Relaxed structures: SnSi3

One point defect at a time was put into SnSi3: Sn vacancy; Si-on-Sn antisite; Cu interstitial. The perfect cell has 40 atoms. Its lattice was held, and the atoms relaxed.

SnSi3 (Cm), relaxed in r2SCAN:
{"group": "Cm", "cell": {"a": 8.068, "b": 13.284, "c": 4.031, "beta": 119.97}, "sites": [["Si", "4b", 0.1606, 0.0934, 0.6609], ["Si", "4b", 0.317, 0.1524, 0.3172], ["Si", "4b", 0.3506, 0.3301, 0.3504], ["Sn", "4b", 0.1718, 0.3973, 0.6715]]}

SnSi3 (Cm), relaxed in PBEsol:
{"group": "Cm", "cell": {"a": 8.041, "b": 13.227, "c": 4.023, "beta": 120.02}, "sites": [["Si", "4b", 0.1602, 0.0932, 0.6606], ["Si", "4b", 0.3162, 0.1514, 0.3166], ["Si", "4b", 0.3511, 0.3293, 0.3508], ["Sn", "4b", 0.1725, 0.397, 0.672]]}

SnSi3 (Cm), relaxed in r2SCAN+rVV10:
{"group": "Cm", "cell": {"a": 8.047, "b": 13.255, "c": 4.02, "beta": 119.97}, "sites": [["Si", "4b", 0.1605, 0.0933, 0.6608], ["Si", "4b", 0.3169, 0.1521, 0.3171], ["Si", "4b", 0.3507, 0.3299, 0.3506], ["Sn", "4b", 0.1719, 0.3973, 0.6716]]}

A neutral Sn vacancy in SnSi3 (Cm), 40-atom cell, relaxed in r2SCAN:
39
Lattice="-6.046 6.6422 -3.4947 -6.046 -6.6422 -3.4947 -8.0613 0 6.9894" pbc="T T T"
Sn -12.099 1.365 -4.671
Sn -12.164 -1.392 -4.629
Si -8.087 -4.388 -2.443
Si -8.204 4.429 -2.434
Si -8.079 -2.006 -2.322
Si -12.111 -2.168 -2.15
Si -4.035 -1.99 -2.224
Si -12.145 2.097 -2.208
Si -8.078 2.062 -2.215
Si -4.056 2.063 -2.212
Sn -10.088 -5.319 -1.166
Si -6.125 -1.226 -1.151
Sn -10.402 5.21 -1.204
Si -14.086 -1.266 -1.138
Si -10.037 -1.259 -1.134
Si -2.019 -1.185 -1.137
Si -14.094 1.215 -1.131
Si -6.085 1.248 -1.099
Si -10.089 1.252 -1.115
Si -2.023 1.285 -1.118
Si -14.084 2.449 0.933
Si -13.942 -2.272 1.021
Si -6.627 -2.196 1.042
Si -9.465 -2.159 1.055
Si -9.958 2.093 1.148
Si -6.187 2.057 1.166
Si -14.082 -4.629 1.283
Si -9.993 -4.526 1.279
Si -10.048 4.511 1.295
Sn -11.799 -1.358 2.238
Sn -16.032 -1.315 2.198
Sn -12.137 1.406 2.267
Sn -16.045 1.453 2.268
Si -12.07 5.441 2.339
Si -12.036 -5.333 2.389
Sn -8.09 0.735 2.515
Si -12.125 4.437 4.523
Si -12.084 -4.362 4.572
Si -8.048 -1.732 4.575

A neutral Sn vacancy in SnSi3 (Cm), 40-atom cell, relaxed in PBEsol:
39
Lattice="-6.035 6.6135 -3.4808 -6.035 -6.6135 -3.4808 -8.0466 0 6.9616" pbc="T T T"
Sn -12.142 -1.389 -4.601
Sn -12.077 1.369 -4.64
Si -8.072 -4.36 -2.435
Si -8.19 4.411 -2.43
Si -8.074 -1.981 -2.308
Si -4.038 -1.968 -2.207
Si -8.065 2.047 -2.202
Si -4.05 2.046 -2.201
Si -12.123 2.11 -2.182
Si -12.087 -2.167 -2.124
Sn -10.071 -5.294 -1.158
Sn -10.395 5.176 -1.205
Si -14.06 -1.255 -1.136
Si -10.026 -1.25 -1.107
Si -6.123 -1.215 -1.128
Si -2.01 -1.178 -1.144
Si -14.07 1.209 -1.127
Si -6.076 1.244 -1.09
Si -10.075 1.25 -1.104
Si -2.014 1.28 -1.119
Si -14.052 2.46 0.914
Si -13.906 -2.279 1.006
Si -6.666 -2.159 1.067
Si -9.409 -2.132 1.081
Si -14.055 -4.635 1.249
Si -6.195 2.037 1.172
Si -9.911 2.07 1.155
Si -9.978 -4.493 1.281
Si -10.022 4.485 1.293
Sn -11.768 -1.36 2.224
Sn -15.997 -1.313 2.176
Sn -12.114 1.404 2.249
Sn -16.006 1.456 2.252
Si -12.046 5.419 2.312
Si -12.015 -5.309 2.373
Sn -8.068 0.631 2.49
Si -8.03 -1.699 4.51
Si -12.11 4.415 4.492
Si -12.063 -4.337 4.551

A neutral Sn vacancy in SnSi3 (Cm), 40-atom cell, relaxed in r2SCAN+rVV10:
39
Lattice="-6.0295 6.6276 -3.4857 -6.0295 -6.6276 -3.4857 -8.0394 0 6.9713" pbc="T T T"
Sn -12.065 1.362 -4.656
Sn -12.132 -1.389 -4.614
Si -8.065 -4.376 -2.437
Si -8.184 4.419 -2.43
Si -8.059 -1.997 -2.318
Si -4.027 -1.982 -2.216
Si -12.111 2.096 -2.199
Si -8.056 2.056 -2.208
Si -4.046 2.057 -2.205
Si -12.078 -2.169 -2.14
Sn -10.059 -5.309 -1.161
Sn -10.378 5.197 -1.201
Si -14.047 -1.261 -1.136
Si -10.012 -1.255 -1.128
Si -6.11 -1.221 -1.145
Si -2.011 -1.18 -1.137
Si -14.056 1.21 -1.127
Si -10.063 1.249 -1.11
Si -6.068 1.244 -1.094
Si -2.017 1.282 -1.116
Si -14.045 2.453 0.925
Si -13.899 -2.27 1.015
Si -6.62 -2.186 1.045
Si -9.43 -2.149 1.059
Si -9.925 2.083 1.15
Si -6.175 2.047 1.167
Si -14.043 -4.622 1.275
Si -9.967 -4.513 1.277
Si -10.018 4.498 1.293
Sn -11.763 -1.354 2.232
Sn -15.986 -1.31 2.187
Sn -12.108 1.403 2.26
Sn -15.998 1.452 2.261
Si -12.037 5.431 2.327
Si -12.003 -5.321 2.382
Sn -8.067 0.708 2.511
Si -8.026 -1.717 4.545
Si -12.095 4.427 4.507
Si -12.052 -4.351 4.56

A neutral Si-on-Sn antisite in SnSi3 (Cm), 40-atom cell, relaxed in r2SCAN:
40
Lattice="-6.046 6.6422 -3.4947 -6.046 -6.6422 -3.4947 -8.0613 0 6.9894" pbc="T T T"
Sn -12.096 -1.361 -4.665
Sn -12.098 1.377 -4.674
Si -8.062 -4.386 -2.457
Si -8.064 4.404 -2.471
Si -12.083 -2.062 -2.18
Si -8.072 -2.022 -2.228
Si -4.056 -2.028 -2.183
Si -8.062 2.04 -2.22
Si -4.035 2.042 -2.223
Si -12.114 2.072 -2.199
Sn -10.07 -5.268 -1.181
Sn -10.103 5.28 -1.204
Si -14.095 -1.255 -1.124
Si -10.059 -1.236 -1.084
Si -6.086 -1.232 -1.087
Si -14.105 1.224 -1.128
Si -6.049 1.247 -1.124
Si -2.014 1.245 -1.134
Si -10.084 1.254 -1.129
Si -14.077 -2.28 1.031
Si -14.108 2.273 1.012
Si -9.947 -2.183 1.147
Si -6.184 -2.184 1.137
Si -10.05 2.209 1.059
Si -6.068 2.21 1.064
Si -14.107 4.653 1.114
Si -14.1 -4.648 1.254
Si -10.053 -4.572 1.295
Si -10.047 4.582 1.274
Sn -16.113 -1.367 2.267
Sn -12.074 -1.366 2.318
Si -8.062 -1.385 2.302
Sn -8.061 1.19 2.295
Sn -16.112 1.372 2.288
Sn -12.106 1.37 2.287
Si -12.092 5.401 2.307
Si -12.08 -5.392 2.365
Si -12.097 -4.39 4.545
Si -12.111 4.405 4.504
Si -10.064 -1.236 5.821

A neutral Si-on-Sn antisite in SnSi3 (Cm), 40-atom cell, relaxed in r2SCAN+rVV10:
40
Lattice="-6.0295 6.6276 -3.4857 -6.0295 -6.6276 -3.4857 -8.0394 0 6.9713" pbc="T T T"
Sn -12.064 -1.36 -4.655
Sn -12.066 1.374 -4.663
Si -8.041 -4.375 -2.45
Si -8.043 4.392 -2.467
Si -12.051 -2.057 -2.175
Si -8.052 -2.013 -2.221
Si -4.042 -2.021 -2.176
Si -8.04 2.034 -2.214
Si -4.025 2.033 -2.215
Si -12.082 2.064 -2.192
Sn -10.043 -5.255 -1.179
Sn -10.075 5.267 -1.203
Si -14.057 -1.25 -1.12
Si -10.035 -1.232 -1.08
Si -6.068 -1.23 -1.082
Si -14.069 1.222 -1.124
Si -6.035 1.243 -1.121
Si -2.009 1.245 -1.131
Si -10.055 1.251 -1.126
Si -14.039 -2.277 1.028
Si -14.07 2.27 1.009
Si -9.919 -2.179 1.144
Si -6.169 -2.182 1.135
Si -10.023 2.206 1.055
Si -6.052 2.206 1.06
Si -14.067 4.646 1.11
Si -14.061 -4.642 1.25
Si -10.025 -4.562 1.292
Si -10.023 4.575 1.271
Sn -16.07 -1.365 2.259
Sn -12.039 -1.364 2.31
Si -8.041 -1.383 2.296
Sn -8.039 1.186 2.287
Sn -16.068 1.369 2.281
Sn -12.074 1.369 2.281
Si -12.061 5.392 2.308
Si -12.045 -5.38 2.357
Si -12.064 -4.38 4.532
Si -12.079 4.392 4.493
Si -10.033 -1.229 5.808

A neutral Cu interstitial in SnSi3 (Cm), 40-atom cell, relaxed in r2SCAN:
{"group": "Cm", "cell": {"a": 13.967, "b": 13.284, "c": 10.669, "beta": 109.04}, "sites": [["Cu", "2a", 0.1408, 0.5, 0.2194], ["Si", "4b", 0.0182, 0.3491, 0.7889], ["Si", "4b", 0.0335, 0.1713, 0.8096], ["Si", "4b", 0.0576, 0.4072, 0.5975], ["Si", "4b", 0.1194, 0.1438, 0.188], ["Si", "4b", 0.1342, 0.32, 0.2115], ["Si", "4b", 0.1577, 0.0927, 0.9932], ["Si", "4b", 0.2187, 0.3485, 0.5912], ["Si", "4b", 0.2329, 0.1706, 0.6102], ["Si", "4b", 0.2583, 0.402, 0.3979], ["Si", "4b", 0.3194, 0.1516, 0.9877], ["Si", "4b", 0.3346, 0.3296, 0.0104], ["Si", "4b", 0.3566, 0.093, 0.7953], ["Si", "4b", 0.4206, 0.3478, 0.3887], ["Si", "4b", 0.4343, 0.1699, 0.4119], ["Si", "4b", 0.4563, 0.4075, 0.1963], ["Sn", "4b", 0.0615, 0.1029, 0.6026], ["Sn", "4b", 0.162, 0.3945, 0.0023], ["Sn", "4b", 0.2626, 0.1028, 0.404], ["Sn", "4b", 0.3625, 0.3972, 0.8027], ["Sn", "4b", 0.4615, 0.1053, 0.2025]]}

A neutral Cu interstitial in SnSi3 (Cm), 40-atom cell, relaxed in PBEsol:
{"group": "Cm", "cell": {"a": 13.934, "b": 13.227, "c": 10.64, "beta": 109.16}, "sites": [["Cu", "2a", 0.1393, 0.5, 0.2175], ["Si", "4b", 0.0178, 0.3505, 0.7886], ["Si", "4b", 0.0338, 0.1725, 0.8099], ["Si", "4b", 0.0573, 0.4075, 0.5973], ["Si", "4b", 0.1191, 0.1418, 0.1874], ["Si", "4b", 0.135, 0.3185, 0.2125], ["Si", "4b", 0.1575, 0.0925, 0.9925], ["Si", "4b", 0.2184, 0.35, 0.5908], ["Si", "4b", 0.2331, 0.1718, 0.6103], ["Si", "4b", 0.2581, 0.4026, 0.3976], ["Si", "4b", 0.3192, 0.1505, 0.9872], ["Si", "4b", 0.3349, 0.3287, 0.0107], ["Si", "4b", 0.3562, 0.0928, 0.7947], ["Si", "4b", 0.4202, 0.349, 0.3882], ["Si", "4b", 0.4346, 0.1708, 0.4123], ["Si", "4b", 0.456, 0.4077, 0.196], ["Sn", "4b", 0.0619, 0.1033, 0.603], ["Sn", "4b", 0.1623, 0.3939, 0.0031], ["Sn", "4b", 0.263, 0.1032, 0.4045], ["Sn", "4b", 0.363, 0.3968, 0.8033], ["Sn", "4b", 0.4622, 0.1059, 0.203]]}

A neutral Cu interstitial in SnSi3 (Cm), 40-atom cell, relaxed in r2SCAN+rVV10:
{"group": "Cm", "cell": {"a": 13.929, "b": 13.255, "c": 10.641, "beta": 109.04}, "sites": [["Cu", "2a", 0.1401, 0.5, 0.2185], ["Si", "4b", 0.0181, 0.3494, 0.7888], ["Si", "4b", 0.0336, 0.1717, 0.8097], ["Si", "4b", 0.0575, 0.4074, 0.5974], ["Si", "4b", 0.1194, 0.1435, 0.1878], ["Si", "4b", 0.1344, 0.3198, 0.2118], ["Si", "4b", 0.1576, 0.0926, 0.993], ["Si", "4b", 0.2187, 0.3489, 0.5911], ["Si", "4b", 0.233, 0.171, 0.6102], ["Si", "4b", 0.2583, 0.4024, 0.3979], ["Si", "4b", 0.3194, 0.1513, 0.9876], ["Si", "4b", 0.3347, 0.3293, 0.0105], ["Si", "4b", 0.3565, 0.0929, 0.7951], ["Si", "4b", 0.4205, 0.3481, 0.3886], ["Si", "4b", 0.4344, 0.1702, 0.412], ["Si", "4b", 0.4563, 0.4076, 0.1962], ["Sn", "4b", 0.0616, 0.1029, 0.6027], ["Sn", "4b", 0.1621, 0.3945, 0.0023], ["Sn", "4b", 0.2626, 0.1028, 0.404], ["Sn", "4b", 0.3626, 0.3972, 0.8029], ["Sn", "4b", 0.4616, 0.1054, 0.2026]]}
